Crystal record: LaY2RhPd2Ge3 (Amm2)

LaY2RhPd2Ge3 was derived from LaY2RhPd2Sn3 (Amm2) by replacing Sn by Ge.

Method
We optimised the atoms and lattice with plane-wave r2SCAN in VASP, keeping the symmetry. For comparison we relaxed it with PBEsol (GPAW), the machine-learned potential MACE-MPA-0 and LDA (VASP).

Computing times, on virtual CPUs of a shared Intel Xeon server
Method | k-points | One run
r2SCAN (VASP) | 9×5×5 | not given
PBEsol (GPAW) | 9×5×5 | 1.9 min on 6 CPUs
LDA (VASP) | 9×5×5 | not given
mBEEF (VASP) | 9×5×5 | not given
MACE-MPA-0 | n/a | under 1 s on 1 CPU
One run is the wall time to compute the 9-atom cell from scratch, at fixed geometry with those k-points, plus any analysis of its bands, orbitals and charges, which differs between methods.

Optical values are for the mean permittivity over polarisations, from direct transitions, broadened by 0.1 eV or more, and lack excitons, local fields and phonons. They have a k-mesh of their own (12×8×8), which can leave them a few per cent off. Free electrons have Gaussian fillings of 0.2 eV here, and an assumed damping of 0.1 eV. In tests on known metals, the reflectance of orange or red light was typically 5 points off, but up to 30 in coloured ones such as copper and gold. In tests on known crystals, the index and extinction at 193 nm were typically 0.1 off, and at times 0.6. The density of states is a broadened average over interpolated bands, and can be 20% or more from the value at the Fermi level itself.

Properties
Property | r2SCAN | PBEsol | MACE-MPA-0 | LDA
Formation energy (eV/atom) | −0.958 | −0.942 | −0.901 | −0.957
Volume per atom (Å³) | 19.86 | 19.32 | 20.52 | 18.86
Reflectance at 589 nm (%) | 50.1 | 51.6 | n/a | n/a
Refractive index at 589 nm | 3.70 | 3.64 | n/a | n/a
Extinction coefficient at 193 nm | 2.35 | 2.30 | n/a | n/a
Bulk modulus (GPa) | n/a | n/a | 87 | n/a
Density of states at E_F (states/eV per atom) | 0.40 | 0.45 | n/a | 0.43

It has no band gap in r2SCAN.

Stability
At 0 K, MACE-MPA-0 finds no imaginary vibration in a supercell of 18 atoms.

Structure
The crystal is orthorhombic (Amm2). Its primitive cell in POSCAR format:
LaY2RhPd2Ge3
1.0
3.899 0 0
0 6.3118 3.6306
0 -6.3118 3.6306
Y Rh Pd Ge La
2 1 2 3 1
Direct
0 0.5888 0.1849
0 0.1849 0.5888
0 0.5842 0.5842
0.5 0.2591 0.9174
0.5 0.9174 0.2591
0.5 0.3489 0.3489
0.5 0.8321 0.5807
0.5 0.5807 0.8321
0 0.001 0.001